Relaxed structures: Ba2SnTeS6

In Ba2SnTeS6, every Te atom was replaced by Se, Zr, Hf or W. Each began in the structure of Ba2SnTeS6, and the atoms and the lattice relaxed within its symmetry.

Ba2SnTeS6 (Pmn21), relaxed in r2SCAN (VASP):
{"group": "Pmn2_1", "cell": {"a": 7.017, "b": 6.601, "c": 11.583}, "sites": [["Ba", "2a", 0, 0.0029, 0.0866], ["Ba", "2a", 0, 0.499, 0.4129], ["S", "2a", 0, 0.4022, 0.9231], ["S", "2a", 0, 0.8844, 0.5698], ["S", "4b", 0.2461, 0.1125, 0.3403], ["S", "4b", 0.2487, 0.4037, 0.6638], ["Sn", "2a", 0, 0.6754, 0.7486], ["Te", "2a", 0, 0.1731, 0.7508]]}

Ba2SnTeS6 (Pmn21), relaxed in PBEsol (GPAW):
{"group": "Pmn2_1", "cell": {"a": 6.894, "b": 6.497, "c": 11.415}, "sites": [["Ba", "2a", 0, 0.0038, 0.0871], ["Ba", "2a", 0, 0.5016, 0.4127], ["S", "2a", 0, 0.4066, 0.9263], ["S", "2a", 0, 0.894, 0.5689], ["S", "4b", 0.2431, 0.1039, 0.3412], ["S", "4b", 0.246, 0.5925, 0.1616], ["Sn", "2a", 0, 0.6722, 0.7488], ["Te", "2a", 0, 0.1695, 0.7506]]}

Ba2SnSeS6 (Pmn21), relaxed in PBEsol (GPAW):
{"group": "Pmn2_1", "cell": {"a": 6.807, "b": 6.307, "c": 11.379}, "sites": [["Ba", "2a", 0, 0.0036, 0.0872], ["Ba", "2a", 0, 0.5043, 0.414], ["S", "2a", 0, 0.404, 0.9204], ["S", "2a", 0, 0.9134, 0.5716], ["S", "4b", 0.2442, 0.0839, 0.3396], ["S", "4b", 0.2475, 0.4029, 0.664], ["Se", "2a", 0, 0.1784, 0.7511], ["Sn", "2a", 0, 0.6842, 0.7486]]}

Ba2ZrSnS6 (Pmn21), relaxed in PBEsol (GPAW):
{"group": "Pmn2_1", "cell": {"a": 6.879, "b": 6.233, "c": 11.567}, "sites": [["Ba", "2a", 0, 0.0121, 0.0877], ["Ba", "2a", 0, 0.5023, 0.4126], ["S", "2a", 0, 0.4119, 0.9235], ["S", "2a", 0, 0.9092, 0.5743], ["S", "4b", 0.2443, 0.5865, 0.1619], ["S", "4b", 0.2464, 0.0897, 0.3395], ["Sn", "2a", 0, 0.6704, 0.7502], ["Zr", "2a", 0, 0.1729, 0.7488]]}

Ba2HfSnS6 (Pmn21), relaxed in PBEsol (GPAW):
{"group": "Pmn2_1", "cell": {"a": 6.88, "b": 6.246, "c": 11.54}, "sites": [["Ba", "2a", 0, 0.0103, 0.0879], ["Ba", "2a", 0, 0.5028, 0.4127], ["Hf", "2a", 0, 0.1662, 0.7491], ["S", "2a", 0, 0.4062, 0.923], ["S", "2a", 0, 0.9073, 0.575], ["S", "4b", 0.2463, 0.5927, 0.1621], ["S", "4b", 0.2476, 0.0919, 0.339], ["Sn", "2a", 0, 0.6648, 0.7502]]}

Ba2SnWS6 (Pmn21), relaxed in PBEsol (GPAW):
{"group": "Pmn2_1", "cell": {"a": 6.808, "b": 6.732, "c": 10.82}, "sites": [["Ba", "2a", 0, 0.016, 0.0874], ["Ba", "2a", 0, 0.4805, 0.4287], ["S", "2a", 0, 0.3761, 0.9238], ["S", "2a", 0, 0.9336, 0.5599], ["S", "4b", 0.2378, 0.9051, 0.836], ["S", "4b", 0.2495, 0.3463, 0.6733], ["Sn", "2a", 0, 0.6441, 0.7559], ["W", "2a", 0, 0.132, 0.7255]]}
